Crystal record: In6C3Te2Se (Cm)

In6C3Te2Se was built from In2CS (R3m; itself made from InAs by substitution) by replacing S by Te, then replacing 33.3% of the Te by Se in an ordered pattern.

We optimised the atoms and lattice with plane-wave PBE in our DFT code, keeping the symmetry. We then ran the hybrid HSEsol (VASP) on the result. For comparison we relaxed it with the machine-learned potential SevenNet-0.

Computing times, on virtual CPUs of a shared Intel Xeon (Granite Rapids) server
Method | k-points | One run
PBE (our DFT code) | 4×4×4 | 3.4 min on 1 CPU
r2SCAN (VASP) | 4×4×4 | not given
HSEsol (VASP) | 2×2×2 | not given
SevenNet-0 | n/a | under 1 s on 1 CPU
One run is the wall time to compute the 12-atom cell from scratch, at fixed geometry with those k-points, plus any analysis of its bands, orbitals and charges, which differs between methods.

Spin-orbit coupling is left out of the properties listed below, though the crystal holds Te. The formation energy's elemental references include diamond-cubic C.

Band gap (eV): PBE gives 0.00, HSEsol gives 0.19
Formation energy (eV/atom): PBE gives 0.406, SevenNet-0 gives 0.447
Volume per atom (Å³): PBE gives 24.89, SevenNet-0 gives 24.04
Bulk modulus (GPa): PBE gives 44, SevenNet-0 gives 54

It has no band gap in PBE.

At 0 K, PBE finds no imaginary vibration at the zone centre. In PBE it is unstable against its elements.

The crystal is monoclinic (Cm). Its primitive cell in extended XYZ format, in Å:
12
Lattice="-5.9575 3.441 0.001 5.9563 3.4389 -0.0019 -1.9837 -1.1453 -7.2876" pbc="T T T"
C -0.003 -0.002 -0.034
C 1.991 3.431 -0.035
C -1.991 3.45 -0.034
Se 1.991 1.149 -3.664
Te -1.99 1.152 -3.51
Te 0.002 4.581 -3.511
In 1.979 1.142 -0.404
In -1.986 1.156 -0.385
In 0.006 4.582 -0.386
In 3.922 2.264 -5.124
In 0.059 2.252 -5.124
In -3.978 2.366 -5.123